Trigonal Sc6O6SeS2 from first principles

Sc6O6SeS2 was modelled from Yb2O2Se (P-3m1) by replacing 66.7% of the Se by S in an ordered pattern, then replacing Yb by Sc.

The geometry is from r2SCAN (VASP, 520 eV cutoff) under symmetry constraints. Single-point runs followed with the hybrid HSE06 (VASP). Values from PBEsol (VASP) follow a separate relaxation.

Computing times, on virtual CPUs of a shared Intel Xeon server
Method | k-points | One run
r2SCAN (VASP) | 4×4×4 | 3.3 min on 2 CPUs
PBEsol (VASP) | 4×4×4 | 2.9 min on 1 CPU
LAK (VASP) | 4×4×4 | 7.8 min on 1 CPU
r2SCAN-L (VASP) | 4×4×4 | 71 s on 6 CPUs
r2SCAN50 (VASP) | 3×3×2 | 8.2 min on 16 CPUs
HSE06 (VASP) | 3×3×2 | 6.2 min on 16 CPUs
HSE06+BSE (VASP) | 5×5×4 | 21 min on 16 CPUs
One run is the wall time to compute the 15-atom cell from scratch, at fixed geometry with those k-points, plus any analysis of its bands, orbitals and charges, which differs between methods. The time of a method with +BSE in its name includes its semilocal bands and screening, but not the run whose gap it borrows.

The formation energy's elemental references include the S8 molecule.

Band gap (eV): r2SCAN gives 2.07, HSE06 gives 2.86, PBEsol gives 1.59
Formation energy (eV/atom): r2SCAN gives −3.315, PBEsol gives −3.101
Volume per atom (Å³): r2SCAN gives 13.89, PBEsol gives 13.55
Bulk modulus (GPa): r2SCAN gives 145, PBEsol gives 144
Harmonic-mean electron mass (m_e): r2SCAN gives 0.796
Harmonic-mean hole mass (m_e): r2SCAN gives 0.64

In r2SCAN the gap is indirect; the valence edge is mainly S p and Se p; the conduction edge is mainly Sc d. r2SCAN50 typically makes a semiconductor's gap 2.2 eV too wide. The hybrid r2SCAN50 in the program VASP disagrees on the band gap, giving 5.62 eV. Excitons were added by the Bethe-Salpeter equation (HSE06+BSE, in VASP), on r2SCAN bands moved rigidly to the gap of HSE06. The equation's k-mesh and limited bands can put its refractive index 5% off, or 10% near the absorption edge. HSE06's gap is often 1 to 3 eV too narrow in a wide-gap crystal, and about 1 eV in a thin film, which puts the excitons too low by as much, and an index up to 15% too high. In HSE06+BSE, the mean refractive index at 589 nm is 2.53.

At 0 K, the machine-learned potential MACE-MPA-0 finds no imaginary vibration at the zone centre.

data_Sc6O6SeS2
_symmetry_space_group_name_H-M 'P-31m'
_symmetry_Int_Tables_number 162
_cell_length_a 6.162
_cell_length_b 6.162
_cell_length_c 6.334
_cell_angle_alpha 90
_cell_angle_beta 90
_cell_angle_gamma 120
loop_
_atom_site_label
_atom_site_fract_x
_atom_site_fract_y
_atom_site_fract_z
O1 0 0.3335 0.3717
S1 0.3333 0.6667 0
Se1 0 0 0
Sc1 0 0.6637 0.2892